Relaxed structures: Ba8La

Films of Ba8La with (100) faces were cut to different thicknesses. Each has the bulk's composition, and bare surfaces. Indices refer to the conventional cell of the ordered crystal (I4/mmm). On the cubic axes of the simpler crystal in which Ba and La aren't told apart, (100) is of the type {110}. The in-plane lattice was held at the bulk's, and all atoms relaxed.

The (100) surface of Ba8La (I4/mmm), 6.3 Å film, relaxed in r2SCAN:
9
Lattice="6.5287 0 0 0 12.9915 0 0 0 17.3906" pbc="T T F"
Ba 0 0 6.533
Ba 0 4.443 6.658
Ba 0 8.549 6.658
Ba 3.264 2.356 8.695
La 3.264 6.496 8.695
Ba 3.264 10.636 8.695
Ba 0 4.443 10.733
Ba 0 8.549 10.733
Ba 0 0 10.857

The (100) surface of Ba8La (I4/mmm), 6.3 Å film, relaxed in PBEsol:
9
Lattice="6.0502 0 0 0 12.6455 0 0 0 17.3906" pbc="T T F"
Ba 0 0 6.522
Ba 0 4.318 6.65
Ba 0 8.328 6.65
Ba 3.025 2.241 8.695
La 3.025 6.323 8.695
Ba 3.025 10.404 8.695
Ba 0 4.318 10.74
Ba 0 8.328 10.74
Ba 0 0 10.869

The (100) surface of Ba8La (I4/mmm), 12.6 Å film, relaxed in r2SCAN:
18
Lattice="6.5287 0 0 0 12.9915 0 0 0 23.7132" pbc="T T F"
Ba 0 4.411 6.364
Ba 0 8.581 6.364
Ba 0 0 6.759
La 3.264 6.496 8.477
Ba 3.264 2.368 8.762
Ba 3.264 10.623 8.762
Ba 0 4.418 10.487
Ba 0 8.574 10.487
Ba 0 0 11.08
Ba 3.264 6.496 12.633
Ba 3.264 2.078 13.226
Ba 3.264 10.913 13.226
Ba 0 4.128 14.951
Ba 0 8.864 14.951
La 0 0 15.236
Ba 3.264 6.496 16.954
Ba 3.264 2.085 17.35
Ba 3.264 10.907 17.35

The (100) surface of Ba8La (I4/mmm), 12.6 Å film, relaxed in PBEsol:
18
Lattice="6.0502 0 0 0 12.6455 0 0 0 23.7132" pbc="T T F"
Ba 0 0 6.548
Ba 0 4.321 6.592
Ba 0 8.325 6.592
Ba 3.025 2.238 8.758
La 3.025 6.323 8.777
Ba 3.025 10.408 8.758
Ba 0 4.324 10.644
Ba 0 8.321 10.644
Ba 0 0 10.837
Ba 3.025 6.323 12.876
Ba 3.025 1.998 13.07
Ba 3.025 10.647 13.07
La 0 0 14.936
Ba 0 4.085 14.955
Ba 0 8.561 14.955
Ba 3.025 2.002 17.122
Ba 3.025 10.643 17.122
Ba 3.025 6.323 17.165

The (100) surface of Ba8La (I4/mmm), 19.0 Å film, relaxed in r2SCAN:
27
Lattice="6.5287 0 0 0 12.9915 0 0 0 30.0358" pbc="T T F"
Ba 0 4.429 6.344
Ba 0 8.563 6.344
Ba 0 0 6.433
La 3.264 6.496 8.545
Ba 3.264 2.342 8.566
Ba 3.264 10.649 8.566
Ba 0 4.425 10.495
Ba 0 8.567 10.495
Ba 0 0 10.821
Ba 3.264 6.496 12.79
Ba 3.264 2.085 12.961
Ba 3.264 10.907 12.961
La 0 0 15.018
Ba 0 4.206 15.018
Ba 0 8.785 15.018
Ba 3.264 2.085 17.075
Ba 3.264 10.907 17.075
Ba 3.264 6.496 17.246
Ba 0 0 19.215
Ba 0 4.425 19.541
Ba 0 8.567 19.541
Ba 3.264 2.342 21.469
La 3.264 6.496 21.491
Ba 3.264 10.649 21.469
Ba 0 0 23.603
Ba 0 4.429 23.691
Ba 0 8.563 23.691

The (100) surface of Ba8La (I4/mmm), 19.0 Å film, relaxed in PBEsol:
27
Lattice="6.0502 0 0 0 12.6455 0 0 0 30.0358" pbc="T T F"
Ba 0 0 6.548
Ba 0 4.318 6.608
Ba 0 8.327 6.608
Ba 3.025 2.229 8.756
La 3.025 6.323 8.793
Ba 3.025 10.416 8.756
Ba 0 4.32 10.684
Ba 0 8.325 10.684
Ba 0 0 10.881
Ba 3.025 6.323 12.873
Ba 3.025 2.021 13.024
Ba 3.025 10.625 13.024
La 0 0 15.018
Ba 0 4.116 15.018
Ba 0 8.529 15.018
Ba 3.025 2.021 17.012
Ba 3.025 10.625 17.012
Ba 3.025 6.323 17.162
Ba 0 0 19.155
Ba 0 4.32 19.352
Ba 0 8.325 19.352
La 3.025 6.323 21.243
Ba 3.025 2.229 21.28
Ba 3.025 10.416 21.28
Ba 0 4.318 23.427
Ba 0 8.327 23.427
Ba 0 0 23.487
